Relaxed structures: Nb6Mn5Ru

One point defect at a time was put into Nb6Mn5Ru: Mn vacancy (site 1 of 3); Nb vacancy (next to 6 Mn, 6 Nb and 2 Ru); Nb vacancy (next to 7 Mn, 6 Nb and 1 Ru). The perfect cell has 24 atoms. Its lattice was held, and the atoms relaxed.

Nb6Mn5Ru (Immm), relaxed in r2SCAN:
{"group": "Immm", "cell": {"a": 4.344, "b": 6.146, "c": 13.023}, "sites": [["Mn", "2b", 0, 0.5, 0.5], ["Mn", "4i", 0, 0, 0.1664], ["Mn", "4j", 0, 0.5, 0.1666], ["Nb", "4g", 0, 0.2438, 0], ["Nb", "8l", 0, 0.253, 0.3307], ["Ru", "2c", 0, 0, 0.5]]}

A neutral Mn vacancy (site 1 of 3) in Nb6Mn5Ru (Immm), 24-atom cell, relaxed in r2SCAN:
{"group": "C2/m", "cell": {"a": 7.526, "b": 13.023, "c": 7.526, "beta": 109.49}, "sites": [["Mn", "2d", 0, 0.5, 0.5], ["Mn", "4g", 0, 0.3335, 0], ["Mn", "4h", 0, 0.1662, 0.5], ["Mn", "8j", 0.2476, 0.332, 0.7486], ["Nb", "4i", 0.1258, 0, 0.3657], ["Nb", "4i", 0.1346, 0.5, 0.8742], ["Nb", "8j", 0.1215, 0.167, 0.8795], ["Nb", "8j", 0.1234, 0.3308, 0.3756], ["Ru", "4i", 0.2468, 0.5, 0.2529]]}

A neutral Mn vacancy (site 1 of 3) in Nb6Mn5Ru (Immm), 24-atom cell, relaxed in PBEsol:
{"group": "C2/m", "cell": {"a": 7.472, "b": 12.916, "c": 7.472, "beta": 109.52}, "sites": [["Mn", "2d", 0, 0.5, 0.5], ["Mn", "4g", 0, 0.3338, 0], ["Mn", "4h", 0, 0.1658, 0.5], ["Mn", "8j", 0.2475, 0.3318, 0.7486], ["Nb", "4i", 0.1257, 0, 0.3657], ["Nb", "4i", 0.1345, 0.5, 0.8741], ["Nb", "8j", 0.1217, 0.1668, 0.8796], ["Nb", "8j", 0.1233, 0.3307, 0.3756], ["Ru", "4i", 0.2464, 0.5, 0.2532]]}

A neutral Nb vacancy (next to 6 Mn, 6 Nb and 2 Ru) in Nb6Mn5Ru (Immm), 24-atom cell, relaxed in r2SCAN:
23
Lattice="-2.1721 -3.0731 -6.5115 2.1721 3.0731 -6.5115 4.3442 -6.1462 0" pbc="T T T"
Nb 2.251 -4.63 -10.898
Nb 2.175 -1.522 -10.779
Mn 0.004 -0.055 -10.783
Mn 2.166 -6.097 -8.745
Nb 4.341 -4.593 -8.708
Mn 2.169 -3.068 -8.685
Mn 2.177 -0.004 -8.69
Nb -0.079 -1.556 -8.639
Nb 2.156 -4.655 -6.512
Mn 0.076 -3.106 -6.512
Mn 4.272 -3.104 -6.512
Nb 2.173 -1.581 -6.512
Ru 0.038 0.021 -6.512
Ru 4.304 0.028 -6.512
Nb 2.188 1.706 -6.512
Nb -0.079 -1.556 -4.384
Mn 2.166 -6.097 -4.278
Nb 4.341 -4.593 -4.315
Mn 2.169 -3.068 -4.338
Mn 2.177 -0.004 -4.334
Nb 2.175 -1.522 -2.244
Mn 0.004 -0.055 -2.24
Nb 2.251 -4.63 -2.126

A neutral Nb vacancy (next to 6 Mn, 6 Nb and 2 Ru) in Nb6Mn5Ru (Immm), 24-atom cell, relaxed in PBEsol:
23
Lattice="-2.1558 -3.0514 -6.4582 2.1558 3.0514 -6.4582 4.3117 -6.1029 0" pbc="T T T"
Nb 2.232 -4.595 -10.807
Nb 2.159 -1.512 -10.695
Mn 0.004 -0.043 -10.708
Mn 2.152 -6.061 -8.659
Nb 4.309 -4.561 -8.636
Mn 2.153 -3.048 -8.614
Nb -0.076 -1.547 -8.569
Mn 2.159 -0.003 -8.614
Nb 2.141 -4.62 -6.458
Mn 0.059 -3.073 -6.458
Mn 4.255 -3.075 -6.458
Nb 2.156 -1.568 -6.458
Ru 0.019 0.01 -6.458
Ru 4.291 0.017 -6.458
Nb 2.17 1.686 -6.458
Mn 2.152 -6.061 -4.257
Nb 4.309 -4.561 -4.28
Mn 2.153 -3.048 -4.303
Nb -0.076 -1.547 -4.347
Mn 2.159 -0.003 -4.302
Nb 2.159 -1.512 -2.222
Mn 0.004 -0.043 -2.208
Nb 2.232 -4.595 -2.109

A neutral Nb vacancy (next to 7 Mn, 6 Nb and 1 Ru) in Nb6Mn5Ru (Immm), 24-atom cell, relaxed in r2SCAN:
23
Lattice="-2.1721 -3.0731 -6.5115 2.1721 3.0731 -6.5115 4.3442 -6.1462 0" pbc="T T T"
Ru 2.177 -3.101 -12.999
Mn 4.337 -6.139 -10.854
Nb 2.165 -1.51 -10.816
Nb 2.07 -4.621 -10.729
Mn 2.247 -6.199 -8.686
Nb 4.342 -4.597 -8.718
Mn 2.247 -3.034 -8.675
Nb -0.019 -1.678 -8.708
Mn 2.1 -0.049 -8.688
Nb 2.096 -4.574 -6.591
Nb 2.249 1.572 -6.597
Nb 2.173 -7.721 -6.457
Ru 4.34 -6.146 -6.506
Mn 4.349 -3.078 -6.507
Nb 2.172 -1.575 -6.522
Mn -0.008 -3.03 -6.435
Mn 2.182 -3.119 -4.42
Mn 2.169 0.064 -4.408
Mn 2.175 -6.147 -4.339
Nb 4.352 -4.585 -4.348
Nb 0.104 -1.548 -4.21
Mn 4.262 -6.102 -2.162
Nb 2.192 -4.541 -2.206

A neutral Nb vacancy (next to 7 Mn, 6 Nb and 1 Ru) in Nb6Mn5Ru (Immm), 24-atom cell, relaxed in PBEsol:
23
Lattice="-2.1558 -3.0514 -6.4582 2.1558 3.0514 -6.4582 4.3117 -6.1029 0" pbc="T T T"
Mn 4.306 -6.096 -10.763
Nb 2.149 -1.5 -10.732
Nb 2.059 -4.586 -10.648
Mn 2.214 -6.149 -8.609
Nb 4.309 -4.566 -8.647
Mn 2.213 -3.019 -8.606
Nb -0.017 -1.665 -8.633
Mn 2.1 -0.044 -8.613
Ru 4.308 -6.103 -6.453
Nb 2.087 -4.544 -6.537
Mn 4.315 -3.056 -6.456
Nb 2.156 -1.563 -6.467
Ru 4.316 -0.016 -6.45
Nb 2.225 1.562 -6.541
Nb 2.156 -7.665 -6.408
Mn -0.006 -3.018 -6.395
Mn 2.164 -3.09 -4.367
Mn 2.154 0.052 -4.359
Mn 2.159 -6.102 -4.304
Nb 4.319 -4.552 -4.309
Nb 0.1 -1.534 -4.178
Nb 2.173 -4.508 -2.189
Mn 4.248 -6.068 -2.144
